Relaxed structures: CaZnSeTe

Hydrostatic pressure was applied to CaZnSeTe. The atoms and the lattice relaxed at each pressure.

CaZnSeTe (R3m), at 1.5 GPa, relaxed in PBEsol (VASP):
{"group": "R3m", "cell": {"a": 4.065, "c": 19.962}, "sites": [["Ca", "3a", 0, 0, 0.992], ["Se", "3a", 0, 0, 0.2429], ["Te", "3a", 0, 0, 0.7625], ["Zn", "3a", 0, 0, 0.5026]]}

CaZnSeTe (R3m), at 3 GPa, relaxed in PBEsol (VASP):
{"group": "R3m", "cell": {"a": 4.031, "c": 19.814}, "sites": [["Ca", "3a", 0, 0, 0.9922], ["Se", "3a", 0, 0, 0.2426], ["Te", "3a", 0, 0, 0.7621], ["Zn", "3a", 0, 0, 0.5032]]}

CaZnSeTe (R3m), at 6 GPa, relaxed in PBEsol (VASP):
{"group": "R3m", "cell": {"a": 3.974, "c": 19.563}, "sites": [["Ca", "3a", 0, 0, 0.9924], ["Se", "3a", 0, 0, 0.2422], ["Te", "3a", 0, 0, 0.7615], ["Zn", "3a", 0, 0, 0.5039]]}
